Relaxed structures: SiC

In SiC, every Si atom was replaced by Zr, Nb or Ta. Each began in the structure of SiC, and the atoms and the lattice relaxed within its symmetry.

ZrC (P63mc), relaxed in r2SCAN:
{"group": "P6_3mc", "cell": {"a": 3.631, "c": 22.993}, "sites": [["C", "2a", 0, 0, 0.0952], ["C", "2b", "1/3", "2/3", 0.3434], ["C", "2b", "1/3", "2/3", 0.7224], ["C", "2b", "1/3", "2/3", 0.9684], ["Zr", "2a", 0, 0, 0.499], ["Zr", "2b", "1/3", "2/3", 0.2493], ["Zr", "2b", "1/3", "2/3", 0.6262], ["Zr", "2b", "1/3", "2/3", 0.8722]]}

ZrC (P63mc), relaxed in PBEsol:
{"group": "P6_3mc", "cell": {"a": 3.611, "c": 22.677}, "sites": [["C", "2a", 0, 0, 0.0954], ["C", "2b", "1/3", "2/3", 0.3434], ["C", "2b", "1/3", "2/3", 0.7233], ["C", "2b", "1/3", "2/3", 0.9684], ["Zr", "2a", 0, 0, 0.4987], ["Zr", "2b", "1/3", "2/3", 0.2487], ["Zr", "2b", "1/3", "2/3", 0.6263], ["Zr", "2b", "1/3", "2/3", 0.8717]]}

NbC (P63mc), relaxed in r2SCAN:
{"group": "P6_3mc", "cell": {"a": 3.434, "c": 22.051}, "sites": [["C", "2a", 0, 0, 0.095], ["C", "2b", "1/3", "2/3", 0.3445], ["C", "2b", "1/3", "2/3", 0.7198], ["C", "2b", "1/3", "2/3", 0.9683], ["Nb", "2a", 0, 0, 0.0002], ["Nb", "2b", "1/3", "2/3", 0.251], ["Nb", "2b", "1/3", "2/3", 0.624], ["Nb", "2b", "1/3", "2/3", 0.8733]]}

NbC (P63mc), relaxed in PBEsol:
{"group": "P6_3mc", "cell": {"a": 3.415, "c": 21.848}, "sites": [["C", "2a", 0, 0, 0.0951], ["C", "2b", "1/3", "2/3", 0.345], ["C", "2b", "1/3", "2/3", 0.7197], ["C", "2b", "1/3", "2/3", 0.9681], ["Nb", "2a", 0, 0, 0.0001], ["Nb", "2b", "1/3", "2/3", 0.2513], ["Nb", "2b", "1/3", "2/3", 0.6239], ["Nb", "2b", "1/3", "2/3", 0.8727]]}

TaC (P63mc), relaxed in r2SCAN:
{"group": "P6_3mc", "cell": {"a": 3.414, "c": 22.073}, "sites": [["C", "2a", 0, 0, 0.0946], ["C", "2b", "1/3", "2/3", 0.344], ["C", "2b", "1/3", "2/3", 0.7195], ["C", "2b", "1/3", "2/3", 0.9687], ["Ta", "2a", 0, 0, 0.0004], ["Ta", "2b", "1/3", "2/3", 0.2503], ["Ta", "2b", "1/3", "2/3", 0.6241], ["Ta", "2b", "1/3", "2/3", 0.8744]]}
